Relaxed structures: BaFCl

In BaFCl, every Cl atom was replaced by Br or I. Each began in the structure of BaFCl, and the atoms and the lattice relaxed within its symmetry.

BaFBr (P4/nmm), held on the lattice of BaFCl, relaxed in PBE (CP2K):
{"group": "P4/nmm", "origin": 2, "cell": {"a": 4.448, "c": 7.337}, "sites": [["Ba", "2c", 0.25, 0.25, 0.8045], ["Br", "2c", 0.25, 0.25, 0.3535], ["F", "2a", 0.25, 0.75, 0]]}
